Magnetic moments of LiFe2BiO4 (P4/nmm)

The starting structure is that of LiCu2BiO4 (P4/nmm), with Cu replaced by Fe.

Method
VASP relaxed the atoms and the lattice in PBE+U, with PBE PAW potentials (Li_sv, O, Fe_pv, Bi), a 520 eV cutoff, Gaussian smearing of 0.05 eV, U = 5.3 eV on Fe d and 3×3×5 k-points along the computed cell's own vectors. r2SCAN was run once at that geometry, with no U, from the same starting spins. The spins are collinear and spin–orbit coupling is left out, so no moment has an orbital part. An atom's moment is the part within a sphere round it, so the atoms' moments needn't add up to the cell's. In a test, such moments on V to Ni lay typically 0.2 to 0.4 μB from measured ordered moments. In a test, a search of spin orders like the one below ended with antiparallel spins for three in four known antiferromagnets, and with parallel ones for seven in eight ferromagnets.

Computing times, on virtual CPUs of a shared server
Method | k-points | Work | Runs | Total CPU time
PBE+U (VASP) | 3×3×5 | 1 cell of 16 atoms, relaxed | 9 | 44 min
r2SCAN (VASP) | 3×3×5 | 1 cell of 16 atoms, fixed geometry | 1 | 10 min
A total includes any relaxation, mostly from another method's geometry, and further runs for band edges, spin states, other properties or references, whose cells and meshes can differ.

The PBE+U formation energy is against the pure elements, each relaxed by the same method but with no U on Fe. It includes the fitted corrections of Wang et al. (2021) that the Materials Project uses: −0.687 eV for each O and −2.256 eV for each Fe. In a test on known compounds, such values lay typically 0.05 eV per atom from measured enthalpies, and over 0.18 in one case of ten. It doesn't show whether the crystal is stable against other compounds.

Structure
The crystal is tetragonal (P4/nmm). Its 16-atom cell in JSON:
{"lattice_angstrom": [[7.0153, 0.0, 0.0], [0.0, 7.0153, 0.0], [0.0, 0.0, 4.5511]], "species": ["Li", "Li", "O", "O", "O", "O", "O", "O", "O", "O", "Fe", "Fe", "Fe", "Fe", "Bi", "Bi"], "fractional": [[0.0, 0.0, 0.5], [0.5, 0.5, 0.5], [0.2246, 0.0, 0.7787], [0.0, 0.7754, 0.2213], [0.7754, 0.0, 0.7787], [0.2754, 0.5, 0.2213], [0.0, 0.2246, 0.2213], [0.5, 0.2754, 0.7787], [0.7246, 0.5, 0.2213], [0.5, 0.7246, 0.7787], [0.25, 0.25, 0.0], [0.25, 0.75, 0.0], [0.75, 0.75, 0.0], [0.75, 0.25, 0.0], [0.0, 0.5, 0.4594], [0.5, 0.0, 0.5406]]}

Spin moments in μB, in the same order of atoms:
PBE+U: 0.00 0.00 0.00 0.00 0.00 0.00 0.00 0.00 0.00 0.00 3.72 −3.72 3.72 −3.72 0.00 0.00
r2SCAN: 0.00 0.00 0.00 0.00 0.00 0.00 0.00 0.00 0.00 0.00 3.59 −3.59 3.59 −3.59 0.00 0.00

Results
Property | Method and value
Net spin moment of the 16-atom cell | PBE+U gives 0.00 μB, r2SCAN gives 0.00 μB
Formation energy | PBE+U gives −1.654 eV/atom
Volume | PBE+U gives 14.00 Å³ per atom

In PBE+U the state given has antiparallel spins that cancel, and a gap at the computed k-points. Its spins started with sizes of 5 μB on Fe. The crystal was first relaxed from a start with parallel spins, and two other patterns of signs were then tried at that geometry. The lower lay 25 meV per atom of Fe below the first state, so it was relaxed in its turn and is the one given. The first had parallel spins, with a net moment of 16.00 μB for this cell. An order that wasn't tried may lie lower. The relaxation kept the symmetry of the atoms and their starting spins. Any distortions of under 0.02 Å were then averaged out.